Relaxed structures: Fe9O10

One point defect at a time was put into Fe9O10: O vacancy (site 3 of 5); O vacancy (site 4 of 5); Fe interstitial. The perfect cell has 38 atoms. Its lattice was held, and the atoms relaxed.

A neutral O vacancy (site 3 of 5) in Fe9O10 (P-1), 38-atom cell, spin-polarized, not the ground state, relaxed in r2SCAN:
37
Lattice="-3.3274 -5.6998 -0.0539 4.3241 -1.8818 6.4885 -2.5989 3.8947 6.4882" pbc="T T T"
Fe -1.657 -2.282 1.18
O -0.806 -0.309 1.941
Fe -3.22 -4.052 2.271
Fe 0.895 -1.376 2.469
O -1.636 -5.229 3.078
O -2.471 -2.306 3.216
Fe -1.712 -0.457 3.868
Fe -0.773 -3.494 4.02
O -0.74 1.241 4.409
O 0.996 -4.518 4.452
O 0.037 -1.543 4.498
Fe -3.488 -2.71 5.164
Fe 1.032 0.284 5.16
Fe 1.56 -2.751 5.255
O -2.573 -0.899 5.731
O -1.697 -3.563 5.825
O 2.558 -0.942 5.814
Fe 1.044 -7.327 6.508
Fe -0.76 -1.79 6.478
O -4.227 -2.709 7.073
O 0.15 -0.072 7.114
O 0.989 -2.809 7.219
Fe -3.496 -0.833 7.602
Fe -2.579 -3.931 7.716
Fe 1.923 -1.011 7.795
O -1.703 -2.135 8.358
O -0.795 -5.007 8.579
O -2.544 0.724 8.568
Fe 0.058 -3.2 8.954
Fe -0.77 -0.32 8.991
O 0.885 -1.338 9.699
O -0.003 1.554 9.768
Fe -2.522 -2.31 10.387
Fe 1.788 0.389 10.59
O -0.751 -3.403 10.955
Fe 0.044 -1.651 11.93
O 0.777 0.243 12.293

A neutral O vacancy (site 3 of 5) in Fe9O10 (P-1), 38-atom cell, spin-polarized, not the ground state, relaxed in PBEsol:
37
Lattice="-3.3987 -5.6937 -0.0397 4.2946 -1.8234 6.3584 -2.6077 3.8479 6.3972" pbc="T T T"
Fe -3.334 -5.51 0.05
Fe -1.756 -2.249 1.151
O -0.832 -0.289 1.925
Fe -3.336 -4.102 2.294
Fe 0.9 -1.44 2.444
O -1.742 -5.208 3.09
O -2.531 -2.337 3.16
Fe -0.835 -3.475 3.931
Fe -1.73 -0.451 3.87
O 0.969 -4.43 4.348
O 0.004 -1.547 4.424
O -0.777 1.257 4.363
Fe -3.508 -2.708 5.095
Fe 1.614 -2.684 5.133
Fe 0.933 0.291 5.141
O -1.721 -3.592 5.742
O -2.617 -0.911 5.683
O 2.575 -0.876 5.686
Fe -0.835 -1.828 6.402
O 0.931 -2.799 7.043
O -4.283 -2.741 7.014
O 0.053 -0.065 6.995
Fe -3.65 -0.863 7.502
Fe -2.6 -3.929 7.576
Fe 1.849 -0.958 7.598
O -1.757 -2.106 8.279
O -0.867 -4.941 8.398
O -2.693 0.687 8.376
Fe 0.003 -3.172 8.804
Fe -0.881 -0.225 8.813
O 0.825 -1.35 9.522
O 0.034 1.52 9.602
Fe -2.605 -2.27 10.228
Fe 1.728 0.377 10.35
O -0.867 -3.361 10.836
Fe 0.015 -1.594 11.635
O 0.769 0.249 12.118

A neutral O vacancy (site 4 of 5) in Fe9O10 (P-1), 38-atom cell, spin-polarized, not the ground state, relaxed in r2SCAN:
37
Lattice="-3.3274 -5.6998 -0.0539 4.3241 -1.8818 6.4885 -2.5989 3.8947 6.4882" pbc="T T T"
O -2.392 -3.944 0.584
Fe -1.856 -2.095 1.298
O -0.906 -0.298 1.91
Fe -3.389 -4.015 2.379
Fe 0.874 -1.353 2.479
O -1.695 -5.21 2.999
O -2.524 -2.261 3.311
Fe -0.814 -3.538 3.995
Fe -1.74 -0.435 4.029
O 1.016 -4.425 4.406
O -0.787 1.254 4.417
O 0.055 -1.521 4.522
Fe 1.084 0.304 5.15
Fe -3.507 -2.69 5.165
Fe 1.551 -2.695 5.349
O -1.698 -3.582 5.833
O 2.579 -0.984 5.837
O -2.546 -0.897 5.817
Fe -0.587 -1.954 6.501
Fe -2.56 3.807 6.47
O -4.144 -2.815 7.092
O 0.162 -0.154 7.126
Fe 1.691 -1.369 7.662
Fe -3.182 -0.939 7.689
Fe -2.536 -4.025 7.754
O -1.62 -2.118 8.401
O -0.792 -4.909 8.56
O -2.61 0.8 8.574
Fe 0.187 -3.107 8.751
Fe -0.805 -0.17 8.941
O 0.904 -1.332 9.672
O 0.034 1.597 9.775
Fe -2.592 -2.227 10.452
Fe 1.804 0.518 10.546
O -0.754 -3.315 11.013
Fe 0.162 -1.599 11.65
O 0.743 0.218 12.314

A neutral O vacancy (site 4 of 5) in Fe9O10 (P-1), 38-atom cell, spin-polarized, not the ground state, relaxed in PBEsol:
37
Lattice="-3.3987 -5.6937 -0.0397 4.2946 -1.8234 6.3584 -2.6077 3.8479 6.3972" pbc="T T T"
O -2.478 -3.926 0.6
Fe -1.827 -2.033 1.198
O -0.895 -0.286 1.924
Fe -3.47 -4.036 2.376
Fe 0.905 -1.421 2.472
O -1.739 -5.213 3.061
O -2.565 -2.295 3.162
Fe -0.845 -3.489 3.905
Fe -1.762 -0.452 3.954
O 0.943 -4.38 4.365
O -0.79 1.258 4.366
O 0.017 -1.56 4.46
Fe -3.563 -2.669 5.096
Fe 0.986 0.331 5.097
Fe 1.498 -2.71 5.423
O -1.76 -3.539 5.725
O -2.61 -0.885 5.71
O 2.516 -0.933 5.724
Fe -5.967 -1.86 6.351
Fe -0.731 -1.848 6.405
O -4.237 -2.818 7.032
O 0.093 -0.112 6.993
Fe 1.662 -1.279 7.543
Fe -2.581 -3.994 7.61
Fe -3.306 -0.988 7.585
O -1.668 -2.11 8.278
O -0.9 -4.916 8.354
O -2.677 0.751 8.4
Fe 0.138 -3.137 8.515
Fe -0.864 -0.15 8.841
O 0.836 -1.348 9.471
O 0.04 1.568 9.614
Fe -2.618 -2.287 10.284
Fe 1.728 0.459 10.312
O -0.86 -3.342 10.797
Fe 0.037 -1.548 11.464
O 0.746 0.268 12.121

A neutral Fe interstitial in Fe9O10 (P-1), 38-atom cell, spin-polarized, not the ground state, relaxed in r2SCAN (doubtful: the result may have an error that comes from the set-up or the analysis):
{"group": "P-1", "cell": {"a": 6.6, "b": 8.001, "c": 8.021, "alpha": 68.49, "beta": 85.65, "gamma": 74.74}, "sites": [["Fe", "1b", 0, 0, 0.5], ["Fe", "2i", 0.0642, 0.645, 0.0532], ["Fe", "2i", 0.0796, 0.2955, 0.6165], ["Fe", "2i", 0.1225, 0.9512, 0.1718], ["Fe", "2i", 0.2372, 0.5798, 0.709], ["Fe", "2i", 0.2427, 0.266, 0.2415], ["Fe", "2i", 0.2942, 0.8941, 0.8159], ["Fe", "2i", 0.3776, 0.5424, 0.3412], ["Fe", "2i", 0.4108, 0.2126, 0.896], ["Fe", "2i", 0.4587, 0.8697, 0.4526], ["O", "2i", 0.0328, 0.8115, 0.7738], ["O", "2i", 0.0728, 0.4723, 0.3305], ["O", "2i", 0.1403, 0.1214, 0.8908], ["O", "2i", 0.1915, 0.7654, 0.4345], ["O", "2i", 0.2111, 0.4228, 0.968], ["O", "2i", 0.2548, 0.0781, 0.5334], ["O", "2i", 0.3107, 0.7361, 0.0866], ["O", "2i", 0.3697, 0.3642, 0.6108], ["O", "2i", 0.4183, 0.0294, 0.1807], ["O", "2i", 0.4747, 0.6924, 0.718]]}

A neutral Fe interstitial in Fe9O10 (P-1), 38-atom cell, spin-polarized, not the ground state, relaxed in PBEsol (doubtful: the result may have an error that comes from the set-up or the analysis):
{"group": "P-1", "cell": {"a": 6.631, "b": 7.887, "c": 7.908, "alpha": 68.89, "beta": 75.31, "gamma": 85.1}, "sites": [["Fe", "1f", 0.5, 0, 0.5], ["Fe", "2i", 0.0439, 0.0489, 0.6352], ["Fe", "2i", 0.0923, 0.6006, 0.2878], ["Fe", "2i", 0.1281, 0.161, 0.9594], ["Fe", "2i", 0.2001, 0.6946, 0.6021], ["Fe", "2i", 0.2522, 0.2644, 0.2348], ["Fe", "2i", 0.2749, 0.7908, 0.9131], ["Fe", "2i", 0.3675, 0.3296, 0.5586], ["Fe", "2i", 0.418, 0.8838, 0.208], ["Fe", "2i", 0.4387, 0.4431, 0.8512], ["O", "2i", 0.0248, 0.779, 0.8106], ["O", "2i", 0.0799, 0.3248, 0.4735], ["O", "2i", 0.1297, 0.8833, 0.1325], ["O", "2i", 0.1826, 0.4187, 0.7663], ["O", "2i", 0.2398, 0.9763, 0.4177], ["O", "2i", 0.2888, 0.53, 0.0734], ["O", "2i", 0.3082, 0.0629, 0.7371], ["O", "2i", 0.361, 0.6094, 0.3819], ["O", "2i", 0.4252, 0.1685, 0.0284], ["O", "2i", 0.4718, 0.7249, 0.6817]]}
